Relaxed structures: TiTaWMo

In TiTaWMo, one Mo atom in 8 was replaced by Cr, Mn or Re. All runs used one cell of 32 atoms, in which the atoms and the lattice relaxed.

TiTaWMo (F-43m), relaxed in r2SCAN+rVV10:
{"group": "F-43m", "cell": {"a": 6.369}, "sites": [["Mo", "4c", 0.25, 0.25, 0.25], ["Ta", "4b", 0, 0, 0.5], ["Ti", "4a", 0, 0, 0], ["W", "4d", 0.25, 0.25, 0.75]]}

TiTaWMo (F-43m), relaxed in HSE06:
{"group": "F-43m", "cell": {"a": 6.371}, "sites": [["Mo", "4c", 0.25, 0.25, 0.25], ["Ta", "4b", 0, 0, 0.5], ["Ti", "4a", 0, 0, 0], ["W", "4d", 0.25, 0.25, 0.75]]}

Cr substituting for Mo in TiTaWMo (F-43m), 1 in 8, spin-polarized, relaxed in r2SCAN:
{"group": "F-43m", "cell": {"a": 12.764}, "sites": [["Cr", "4a", 0, 0, 0], ["Mo", "4b", 0, 0, 0.5], ["Mo", "24g", 0, 0.25, 0.25], ["Ta", "16e", 0.125, 0.125, 0.375], ["Ta", "16e", 0.1256, 0.1256, 0.8744], ["Ti", "16e", 0.1249, 0.1249, 0.1249], ["Ti", "16e", 0.1251, 0.1251, 0.6251], ["W", "4c", 0.25, 0.25, 0.25], ["W", "4d", 0.25, 0.25, 0.75], ["W", "24f", 0, 0, 0.2486]]}

Cr substituting for Mo in TiTaWMo (F-43m), 1 in 8, spin-polarized, relaxed in PBEsol:
{"group": "F-43m", "cell": {"a": 12.659}, "sites": [["Cr", "4a", 0, 0, 0], ["Mo", "4b", 0, 0, 0.5], ["Mo", "24g", 0.0002, 0.25, 0.75], ["Ta", "16e", 0.124, 0.124, 0.876], ["Ta", "16e", 0.1251, 0.1251, 0.3749], ["Ti", "16e", 0.1238, 0.1238, 0.1238], ["Ti", "16e", 0.1252, 0.1252, 0.6252], ["W", "4c", 0.25, 0.25, 0.25], ["W", "4d", 0.25, 0.25, 0.75], ["W", "24f", 0, 0, 0.2488]]}

Cr substituting for Mo in TiTaWMo (F-43m), 1 in 8, spin-polarized, relaxed in r2SCAN+rVV10:
{"group": "F-43m", "cell": {"a": 12.73}, "sites": [["Cr", "4a", 0, 0, 0], ["Mo", "4b", 0, 0, 0.5], ["Mo", "24g", 0, 0.25, 0.25], ["Ta", "16e", 0.125, 0.125, 0.375], ["Ta", "16e", 0.1255, 0.1255, 0.8745], ["Ti", "16e", 0.1249, 0.1249, 0.1249], ["Ti", "16e", 0.1251, 0.1251, 0.6251], ["W", "4c", 0.25, 0.25, 0.25], ["W", "4d", 0.25, 0.25, 0.75], ["W", "24f", 0, 0, 0.2486]]}

Cr substituting for Mo in TiTaWMo (F-43m), 1 in 8, spin-polarized, relaxed in HSE06 (doubtful):
{"group": "F-43m", "cell": {"a": 12.747}, "sites": [["Cr", "4a", 0, 0, 0], ["Mo", "4b", 0, 0, 0.5], ["Mo", "24g", 0.0003, 0.25, 0.25], ["Ta", "16e", 0.1251, 0.1251, 0.3749], ["Ta", "16e", 0.1262, 0.1262, 0.8738], ["Ti", "16e", 0.1252, 0.1252, 0.1252], ["Ti", "16e", 0.1252, 0.1252, 0.6252], ["W", "4c", 0.25, 0.25, 0.25], ["W", "4d", 0.25, 0.25, 0.75], ["W", "24f", 0, 0, 0.2497]]}

Mn substituting for Mo in TiTaWMo (F-43m), 1 in 8, relaxed in r2SCAN:
{"group": "F-43m", "cell": {"a": 12.733}, "sites": [["Mn", "4a", 0, 0, 0], ["Mo", "4b", 0, 0, 0.5], ["Mo", "24g", 0.0003, 0.25, 0.75], ["Ta", "16e", 0.1231, 0.1231, 0.8769], ["Ta", "16e", 0.1253, 0.1253, 0.3747], ["Ti", "16e", 0.1227, 0.1227, 0.1227], ["Ti", "16e", 0.1256, 0.1256, 0.6256], ["W", "4c", 0.25, 0.25, 0.25], ["W", "4d", 0.25, 0.25, 0.75], ["W", "24f", 0, 0, 0.2501]]}

Mn substituting for Mo in TiTaWMo (F-43m), 1 in 8, relaxed in PBEsol:
{"group": "F-43m", "cell": {"a": 12.647}, "sites": [["Mn", "4a", 0, 0, 0], ["Mo", "4b", 0, 0, 0.5], ["Mo", "24g", 0.0003, 0.25, 0.75], ["Ta", "16e", 0.1233, 0.1233, 0.8767], ["Ta", "16e", 0.1253, 0.1253, 0.3747], ["Ti", "16e", 0.1231, 0.1231, 0.1231], ["Ti", "16e", 0.1255, 0.1255, 0.6255], ["W", "4c", 0.25, 0.25, 0.25], ["W", "4d", 0.25, 0.25, 0.75], ["W", "24f", 0, 0, 0.2498]]}

Mn substituting for Mo in TiTaWMo (F-43m), 1 in 8, relaxed in r2SCAN+rVV10:
{"group": "F-43m", "cell": {"a": 12.699}, "sites": [["Mn", "4a", 0, 0, 0], ["Mo", "4b", 0, 0, 0.5], ["Mo", "24g", 0.0003, 0.25, 0.75], ["Ta", "16e", 0.1231, 0.1231, 0.8769], ["Ta", "16e", 0.1253, 0.1253, 0.3747], ["Ti", "16e", 0.1227, 0.1227, 0.1227], ["Ti", "16e", 0.1256, 0.1256, 0.6256], ["W", "4c", 0.25, 0.25, 0.25], ["W", "4d", 0.25, 0.25, 0.75], ["W", "24f", 0, 0, 0.2501]]}

Mn substituting for Mo in TiTaWMo (F-43m), 1 in 8, relaxed in HSE06:
{"group": "F-43m", "cell": {"a": 12.708}, "sites": [["Mn", "4a", 0, 0, 0], ["Mo", "4b", 0, 0, 0.5], ["Mo", "24g", 0.0003, 0.25, 0.75], ["Ta", "16e", 0.1227, 0.1227, 0.8773], ["Ta", "16e", 0.1256, 0.1256, 0.3744], ["Ti", "16e", 0.122, 0.122, 0.122], ["Ti", "16e", 0.1262, 0.1262, 0.6262], ["W", "4c", 0.25, 0.25, 0.25], ["W", "4d", 0.25, 0.25, 0.75], ["W", "24f", 0, 0, 0.2518]]}

Re substituting for Mo in TiTaWMo (F-43m), 1 in 8, relaxed in r2SCAN:
{"group": "F-43m", "cell": {"a": 12.759}, "sites": [["Mo", "4b", 0, 0, 0.5], ["Mo", "24g", 0.0002, 0.25, 0.75], ["Re", "4a", 0, 0, 0], ["Ta", "16e", 0.1243, 0.1243, 0.8757], ["Ta", "16e", 0.1251, 0.1251, 0.3749], ["Ti", "16e", 0.1243, 0.1243, 0.1243], ["Ti", "16e", 0.1252, 0.1252, 0.6252], ["W", "4c", 0.25, 0.25, 0.25], ["W", "4d", 0.25, 0.25, 0.75], ["W", "24f", 0, 0, 0.2504]]}

Re substituting for Mo in TiTaWMo (F-43m), 1 in 8, relaxed in PBEsol:
{"group": "F-43m", "cell": {"a": 12.675}, "sites": [["Mo", "4b", 0, 0, 0.5], ["Mo", "24g", 0.0002, 0.25, 0.75], ["Re", "4a", 0, 0, 0], ["Ta", "16e", 0.1244, 0.1244, 0.8756], ["Ta", "16e", 0.1251, 0.1251, 0.3749], ["Ti", "16e", 0.1244, 0.1244, 0.1244], ["Ti", "16e", 0.1252, 0.1252, 0.6252], ["W", "4c", 0.25, 0.25, 0.25], ["W", "4d", 0.25, 0.25, 0.75], ["W", "24f", 0, 0, 0.2503]]}

Re substituting for Mo in TiTaWMo (F-43m), 1 in 8, relaxed in r2SCAN+rVV10:
{"group": "F-43m", "cell": {"a": 12.726}, "sites": [["Mo", "4b", 0, 0, 0.5], ["Mo", "24g", 0.0002, 0.25, 0.75], ["Re", "4a", 0, 0, 0], ["Ta", "16e", 0.1244, 0.1244, 0.8756], ["Ta", "16e", 0.1251, 0.1251, 0.3749], ["Ti", "16e", 0.1243, 0.1243, 0.1243], ["Ti", "16e", 0.1252, 0.1252, 0.6252], ["W", "4c", 0.25, 0.25, 0.25], ["W", "4d", 0.25, 0.25, 0.75], ["W", "24f", 0, 0, 0.2504]]}

Re substituting for Mo in TiTaWMo (F-43m), 1 in 8, relaxed in HSE06:
{"group": "F-43m", "cell": {"a": 12.73}, "sites": [["Mo", "4b", 0, 0, 0.5], ["Mo", "24g", 0.0004, 0.25, 0.75], ["Re", "4a", 0, 0, 0], ["Ta", "16e", 0.1244, 0.1244, 0.8756], ["Ta", "16e", 0.1251, 0.1251, 0.3749], ["Ti", "16e", 0.1242, 0.1242, 0.1242], ["Ti", "16e", 0.1253, 0.1253, 0.6253], ["W", "4c", 0.25, 0.25, 0.25], ["W", "4d", 0.25, 0.25, 0.75], ["W", "24f", 0, 0, 0.2507]]}
